Relaxed structures: ZnS

Biaxial strain was applied to ZnS in the (11-20) plane. Positive strain is tensile. The atoms and the rest of the lattice relaxed, so that the only stress is the imposed one.

ZnS (P63mc), -1% biaxial strain in the (11-20) plane, relaxed in PBEsol (Quantum ESPRESSO):
{"group": "Cmc2_1", "cell": {"a": 3.812, "b": 6.479, "c": 6.14}, "sites": [["S", "4a", 0, 0.3305, 0.6245], ["Zn", "4a", 0, 0.3336, 0.0005]]}

ZnS (P63mc), -2% biaxial strain in the (11-20) plane, relaxed in PBEsol (Quantum ESPRESSO):
{"group": "Cmc2_1", "cell": {"a": 3.853, "b": 6.414, "c": 6.078}, "sites": [["S", "4a", 0, 0.3271, 0.6235], ["Zn", "4a", 0, 0.3339, 0.0015]]}

ZnS (P63mc), -3% biaxial strain in the (11-20) plane, other dimensions held, relaxed in PBEsol (Quantum ESPRESSO):
{"group": "Cmc2_1", "cell": {"a": 3.778, "b": 6.348, "c": 6.016}, "sites": [["S", "4a", 0, 0.3281, 0.6239], ["Zn", "4a", 0, 0.3339, 0.0011]]}
